Computed properties of SrPtZnGa (R3m)

The starting structure is that of BaCu2Ga (R-3m), with Ba replaced by Sr and Cu replaced by equal parts of Pt and Zn in one ordered arrangement.

Structure relaxed by PBEsol in a DFT program. Relaxed separately: the machine-learned potential PET-OMat-S.

Computing times, on virtual CPUs of a shared Intel Xeon (Granite Rapids) server
Method | k-points | One run
PBEsol | 9×9×9 | 35 s on 1 CPU
r2SCAN+SOC | 9×9×9 | 7.7 min on 1 CPU
PET-OMat-S | n/a | under 1 s on 1 CPU
One run is the wall time to compute the 4-atom cell from scratch, at fixed geometry with those k-points, plus any analysis of its bands, orbitals and charges, which differs between methods.

The density of states is a broadened average over interpolated bands, and can be 20% or more from the value at the Fermi level itself. The Fermi velocity is from interpolated bands, which at times puts it 10 to 20% too low.

data_SrPtZnGa
_symmetry_space_group_name_H-M 'R3m'
_symmetry_Int_Tables_number 160
_cell_length_a 4.37
_cell_length_b 4.37
_cell_length_c 16.06
_cell_angle_alpha 90
_cell_angle_beta 90
_cell_angle_gamma 120
loop_
_atom_site_label
_atom_site_fract_x
_atom_site_fract_y
_atom_site_fract_z
Zn1 0 0 0.8013
Ga1 0 0 0.5206
Sr1 0 0 0.9935
Pt1 0 0 0.1846

At 0 K, PBEsol finds no imaginary vibration at the zone centre.

Formation energy (eV/atom): PBEsol gives −0.615, PET-OMat-S gives −0.631
Volume per atom (Å³): PBEsol gives 22.14, PET-OMat-S gives 23.21
Bulk modulus (GPa): PBEsol gives 67, PET-OMat-S gives 61
Density of states at E_F (states/eV per atom): PBEsol gives 0.44
Shear modulus (GPa): PBEsol gives 28, PET-OMat-S gives 21
Debye temperature from elasticity (K): PBEsol gives 225, PET-OMat-S gives 198
Highest phonon at Γ (cm⁻¹): PBEsol gives 213, PET-OMat-S gives 193
Mean Fermi velocity (10⁵ m/s): PBEsol gives 6.1

It has no band gap in PBEsol.